Orthorhombic Nb2VReS8 from first principles

Nb2VReS8 was built from W2VReS8 (Imm2; itself made from WS2 by substitution) by replacing W by Mo, then replacing Mo by Nb.

We optimised the atoms and lattice with plane-wave rVV10 in our DFT code, keeping the symmetry. For comparison we relaxed it with the hybrid HSE06+D3(BJ) (our DFT code) and r2SCAN+D3(BJ) (our DFT code).

Computing times, on virtual CPUs of a shared AMD EPYC server
Method | k-points | One run
rVV10 (our DFT code) | 9×9×9 | 1.8 min on 2 CPUs
r2SCAN+D3(BJ) (our DFT code) | 9×9×9 | 2.6 min on 1 CPU
TASK (VASP) | 9×9×9 | not given
HISS+SOC (our DFT code) | 5×5×5 | 7.3 min on 16 CPUs
HSE06+D3(BJ) (our DFT code) | 9×9×9 | 90 s on 16 CPUs
One run is the wall time to compute the 12-atom cell from scratch, at fixed geometry with those k-points, plus any analysis of its bands, orbitals and charges, which differs between methods.

The formation energy's elemental references include the S8 molecule. HSE06+D3(BJ) (our DFT code): In tests on layered crystals, this functional made a layer's own lattice about 1% too small, and put the layers about 3% too close. HSE06+D3(BJ) tends to make a metal's bands too wide and its moments too large, so a GGA is often nearer to measurement. The density of states is a broadened average over interpolated bands, and can be 20% or more from the value at the Fermi level itself. The geometry comes from the rVV10 functional, which tends to make lattice constants too large, by up to about 3%.

Formation energy (eV/atom): rVV10 gives −1.001, HSE06+D3(BJ) gives −1.108, r2SCAN+D3(BJ) gives −1.104
Volume per atom (Å³): rVV10 gives 18.92, HSE06+D3(BJ) gives 17.01, r2SCAN+D3(BJ) gives 18.28
Bulk modulus (GPa): rVV10 gives 55
Density of states within 0.4 eV of E_F (states/eV per atom): rVV10 gives 0.41, HSE06+D3(BJ) gives 0.32, r2SCAN+D3(BJ) gives 0.38

It has no band gap in rVV10, and the states at the Fermi level are mainly Nb d and S p. It has none in HSE06+D3(BJ) either.

At 0 K, rVV10 finds no imaginary vibration at the zone centre, though r2SCAN+D3(BJ) finds it unstable, with imaginary vibration at the zone centre (down to 118i cm⁻¹).

data_Nb2VReS8
_symmetry_space_group_name_H-M 'Imm2'
_symmetry_Int_Tables_number 44
_cell_length_a 3.267
_cell_length_b 24.49
_cell_length_c 5.676
_cell_angle_alpha 90
_cell_angle_beta 90
_cell_angle_gamma 90
loop_
_atom_site_label
_atom_site_fract_x
_atom_site_fract_y
_atom_site_fract_z
S1 0 0.3157 0.3345
S2 0 0.0615 0.6619
S3 0 0.1844 0.3345
S4 0 0.4388 0.6685
V1 0 0 0.3316
Nb1 0 0.25 0.6677
Re1 0 0.5 0.3341